Relaxed structures: GaAlNP

Biaxial strain was applied to GaAlNP in the (001) plane. Positive strain is tensile. Indices refer to the conventional cell of the ordered crystal (Cm). The atoms and the rest of the lattice relaxed, so that the only stress is the imposed one.

GaAlNP (Cm), relaxed in r2SCAN (VASP):
{"group": "Cm", "cell": {"a": 13.001, "b": 3.5, "c": 8.268, "beta": 105.82}, "sites": [["Al", "2a", 0.0347, 0, 0.5968], ["Al", "2a", 0.1151, 0, 0.2776], ["Al", "2a", 0.2926, 0.5, 0.5336], ["Ga", "2a", 0.2177, 0.5, 0.95], ["Ga", "2a", 0.398, 0, 0.2999], ["Ga", "2a", 0.4406, 0, 0.845], ["N", "2a", 0.2726, 0, 0.4138], ["N", "2a", 0.4253, 0.5, 0.7064], ["N", "2a", 0.4851, 0.5, 0.3631], ["P", "2a", 0.09, 0.5, 0.0872], ["P", "2a", 0.1508, 0.5, 0.6629], ["P", "2a", 0.3275, 0, 0.0138]]}

GaAlNP (Cm), relaxed in PBEsol (VASP):
{"group": "Cm", "cell": {"a": 13.004, "b": 3.493, "c": 8.252, "beta": 105.86}, "sites": [["Al", "2a", 0.0347, 0, 0.5974], ["Al", "2a", 0.1155, 0, 0.2803], ["Al", "2a", 0.2936, 0.5, 0.5323], ["Ga", "2a", 0.2168, 0.5, 0.9507], ["Ga", "2a", 0.3984, 0, 0.2995], ["Ga", "2a", 0.4401, 0, 0.8439], ["N", "2a", 0.2736, 0, 0.4132], ["N", "2a", 0.4256, 0.5, 0.7079], ["N", "2a", 0.484, 0.5, 0.3626], ["P", "2a", 0.0887, 0.5, 0.0874], ["P", "2a", 0.1518, 0.5, 0.6619], ["P", "2a", 0.3272, 0, 0.013]]}

GaAlNP (Cm), -1.6% biaxial strain in the (001) plane, relaxed in r2SCAN (VASP):
{"group": "Cm", "cell": {"a": 12.794, "b": 3.444, "c": 8.366, "beta": 105.56}, "sites": [["Al", "2a", 0.0351, 0, 0.5959], ["Al", "2a", 0.1151, 0, 0.2761], ["Al", "2a", 0.2923, 0.5, 0.5333], ["Ga", "2a", 0.2168, 0.5, 0.9497], ["Ga", "2a", 0.3976, 0, 0.299], ["Ga", "2a", 0.4401, 0, 0.8437], ["N", "2a", 0.2719, 0, 0.4122], ["N", "2a", 0.4251, 0.5, 0.7058], ["N", "2a", 0.4858, 0.5, 0.365], ["P", "2a", 0.0886, 0.5, 0.0866], ["P", "2a", 0.1529, 0.5, 0.6668], ["P", "2a", 0.3289, 0, 0.0159]]}

GaAlNP (Cm), -1.6% biaxial strain in the (001) plane, relaxed in PBEsol (VASP):
{"group": "Cm", "cell": {"a": 12.796, "b": 3.437, "c": 8.361, "beta": 105.58}, "sites": [["Al", "2a", 0.0355, 0, 0.5965], ["Al", "2a", 0.1155, 0, 0.2782], ["Al", "2a", 0.293, 0.5, 0.5318], ["Ga", "2a", 0.2157, 0.5, 0.9512], ["Ga", "2a", 0.3983, 0, 0.2987], ["Ga", "2a", 0.4391, 0, 0.8417], ["N", "2a", 0.2728, 0, 0.4112], ["N", "2a", 0.4252, 0.5, 0.7068], ["N", "2a", 0.4851, 0.5, 0.3649], ["P", "2a", 0.0866, 0.5, 0.0863], ["P", "2a", 0.1543, 0.5, 0.6672], ["P", "2a", 0.329, 0, 0.0156]]}

GaAlNP (Cm), -0.8% biaxial strain in the (001) plane, relaxed in r2SCAN (VASP):
{"group": "Cm", "cell": {"a": 12.898, "b": 3.472, "c": 8.318, "beta": 105.7}, "sites": [["Al", "2a", 0.0349, 0, 0.5963], ["Al", "2a", 0.1151, 0, 0.2769], ["Al", "2a", 0.2925, 0.5, 0.5335], ["Ga", "2a", 0.2171, 0.5, 0.9497], ["Ga", "2a", 0.3978, 0, 0.2994], ["Ga", "2a", 0.4403, 0, 0.8444], ["N", "2a", 0.2723, 0, 0.413], ["N", "2a", 0.4252, 0.5, 0.7061], ["N", "2a", 0.4854, 0.5, 0.3641], ["P", "2a", 0.0893, 0.5, 0.087], ["P", "2a", 0.1519, 0.5, 0.6647], ["P", "2a", 0.3281, 0, 0.0148]]}

GaAlNP (Cm), -0.8% biaxial strain in the (001) plane, relaxed in PBEsol (VASP):
{"group": "Cm", "cell": {"a": 12.9, "b": 3.465, "c": 8.307, "beta": 105.72}, "sites": [["Al", "2a", 0.0351, 0, 0.597], ["Al", "2a", 0.1155, 0, 0.2792], ["Al", "2a", 0.2933, 0.5, 0.532], ["Ga", "2a", 0.2163, 0.5, 0.9509], ["Ga", "2a", 0.3984, 0, 0.2991], ["Ga", "2a", 0.4396, 0, 0.8428], ["N", "2a", 0.2732, 0, 0.4121], ["N", "2a", 0.4254, 0.5, 0.7073], ["N", "2a", 0.4845, 0.5, 0.3638], ["P", "2a", 0.0876, 0.5, 0.0868], ["P", "2a", 0.153, 0.5, 0.6646], ["P", "2a", 0.3281, 0, 0.0143]]}

GaAlNP (Cm), +0.8% biaxial strain in the (001) plane, relaxed in r2SCAN (VASP):
{"group": "Cm", "cell": {"a": 13.106, "b": 3.528, "c": 8.219, "beta": 105.96}, "sites": [["Al", "2a", 0.0344, 0, 0.5972], ["Al", "2a", 0.115, 0, 0.2784], ["Al", "2a", 0.2929, 0.5, 0.5339], ["Ga", "2a", 0.2182, 0.5, 0.95], ["Ga", "2a", 0.398, 0, 0.3005], ["Ga", "2a", 0.441, 0, 0.8457], ["N", "2a", 0.273, 0, 0.4148], ["N", "2a", 0.4255, 0.5, 0.7066], ["N", "2a", 0.4847, 0.5, 0.3621], ["P", "2a", 0.0908, 0.5, 0.0876], ["P", "2a", 0.1498, 0.5, 0.6607], ["P", "2a", 0.3268, 0, 0.0126]]}

GaAlNP (Cm), +0.8% biaxial strain in the (001) plane, relaxed in PBEsol (VASP):
{"group": "Cm", "cell": {"a": 13.108, "b": 3.521, "c": 8.197, "beta": 105.99}, "sites": [["Al", "2a", 0.0344, 0, 0.5978], ["Al", "2a", 0.1156, 0, 0.2815], ["Al", "2a", 0.2939, 0.5, 0.5326], ["Ga", "2a", 0.2171, 0.5, 0.9503], ["Ga", "2a", 0.3984, 0, 0.2998], ["Ga", "2a", 0.4406, 0, 0.8449], ["N", "2a", 0.2741, 0, 0.4144], ["N", "2a", 0.4258, 0.5, 0.7085], ["N", "2a", 0.4834, 0.5, 0.3614], ["P", "2a", 0.0897, 0.5, 0.0882], ["P", "2a", 0.1506, 0.5, 0.6591], ["P", "2a", 0.3263, 0, 0.0115]]}

GaAlNP (Cm), +1.6% biaxial strain in the (001) plane, relaxed in r2SCAN (VASP):
{"group": "Cm", "cell": {"a": 13.21, "b": 3.556, "c": 8.17, "beta": 106.08}, "sites": [["Al", "2a", 0.0341, 0, 0.5976], ["Al", "2a", 0.1151, 0, 0.2793], ["Al", "2a", 0.2932, 0.5, 0.5342], ["Ga", "2a", 0.2185, 0.5, 0.9497], ["Ga", "2a", 0.3981, 0, 0.3007], ["Ga", "2a", 0.4413, 0, 0.8467], ["N", "2a", 0.2734, 0, 0.4159], ["N", "2a", 0.4257, 0.5, 0.7071], ["N", "2a", 0.4843, 0.5, 0.3609], ["P", "2a", 0.0916, 0.5, 0.0882], ["P", "2a", 0.1487, 0.5, 0.6583], ["P", "2a", 0.3259, 0, 0.0113]]}

GaAlNP (Cm), +1.6% biaxial strain in the (001) plane, relaxed in PBEsol (VASP):
{"group": "Cm", "cell": {"a": 13.212, "b": 3.549, "c": 8.141, "beta": 106.13}, "sites": [["Al", "2a", 0.0341, 0, 0.5981], ["Al", "2a", 0.1157, 0, 0.2828], ["Al", "2a", 0.2943, 0.5, 0.533], ["Ga", "2a", 0.2175, 0.5, 0.9499], ["Ga", "2a", 0.3984, 0, 0.3001], ["Ga", "2a", 0.4411, 0, 0.846], ["N", "2a", 0.2747, 0, 0.4157], ["N", "2a", 0.4261, 0.5, 0.7091], ["N", "2a", 0.4829, 0.5, 0.3601], ["P", "2a", 0.0906, 0.5, 0.089], ["P", "2a", 0.1494, 0.5, 0.6562], ["P", "2a", 0.3253, 0, 0.01]]}

GaAlNP (Cm), +1.6% biaxial strain in the (001) plane, other dimensions held, relaxed in r2SCAN (VASP):
{"group": "Cm", "cell": {"a": 13.21, "b": 3.556, "c": 8.278, "beta": 106.06}, "sites": [["Al", "2a", 0.0342, 0, 0.5969], ["Al", "2a", 0.1147, 0, 0.2775], ["Al", "2a", 0.2927, 0.5, 0.5346], ["Ga", "2a", 0.2186, 0.5, 0.9497], ["Ga", "2a", 0.3978, 0, 0.3006], ["Ga", "2a", 0.4412, 0, 0.8461], ["N", "2a", 0.2728, 0, 0.4153], ["N", "2a", 0.4255, 0.5, 0.7061], ["N", "2a", 0.485, 0.5, 0.3623], ["P", "2a", 0.0915, 0.5, 0.0874], ["P", "2a", 0.1493, 0.5, 0.6609], ["P", "2a", 0.3267, 0, 0.0125]]}

GaAlNP (Cm), +1.6% biaxial strain in the (001) plane, other dimensions held, relaxed in PBEsol (VASP):
{"group": "Cm", "cell": {"a": 13.212, "b": 3.549, "c": 8.262, "beta": 106.1}, "sites": [["Al", "2a", 0.0342, 0, 0.5974], ["Al", "2a", 0.1152, 0, 0.2803], ["Al", "2a", 0.2936, 0.5, 0.5334], ["Ga", "2a", 0.2177, 0.5, 0.95], ["Ga", "2a", 0.3982, 0, 0.3001], ["Ga", "2a", 0.4407, 0, 0.8453], ["N", "2a", 0.2739, 0, 0.4149], ["N", "2a", 0.4258, 0.5, 0.7078], ["N", "2a", 0.4838, 0.5, 0.3617], ["P", "2a", 0.0904, 0.5, 0.0878], ["P", "2a", 0.15, 0.5, 0.6595], ["P", "2a", 0.3264, 0, 0.0117]]}
